Relaxed structures: BaRu2As2

The outermost plane of As on both faces of a (101) film of BaRu2As2 was replaced by P, Sb or Bi. The film has 10 atoms in its cell. They relaxed, at the in-plane lattice that an earlier step gave it.

A (101) film of BaRu2As2, about 8 Å thick (on the ordered crystal's own axes), with P for the outermost As, relaxed in PBEsol (VASP):
10
Lattice="4.1506 0 0 -2.0753 6.3875 0 0 0 19.666" pbc="T T F"
P 2.075 1.418 6.696
Ru 0 2.228 7.117
Ba 2.075 5.155 7.644
Ru 2.075 1.597 8.939
As 0 2.786 9.454
As 0 5.935 10.212
Ru 0 0.737 10.727
Ba 2.075 3.566 12.022
Ru 2.075 0.105 12.549
P 0 0.915 12.97

A (101) film of BaRu2As2, about 8 Å thick (on the ordered crystal's own axes), with Bi for the outermost As, relaxed in PBEsol (VASP):
10
Lattice="4.1506 0 0 -2.0753 6.3875 0 0 0 19.666" pbc="T T F"
Bi 2.075 1.252 6.044
Ru 0 2.422 7.185
Ba 2.075 5.107 7.65
Ru 2.075 1.589 8.816
As 0 2.721 9.497
As 0 6.001 10.169
Ru 0 0.745 10.85
Ba 2.075 3.614 12.016
Ru 0 6.299 12.481
Bi 0 1.082 13.622
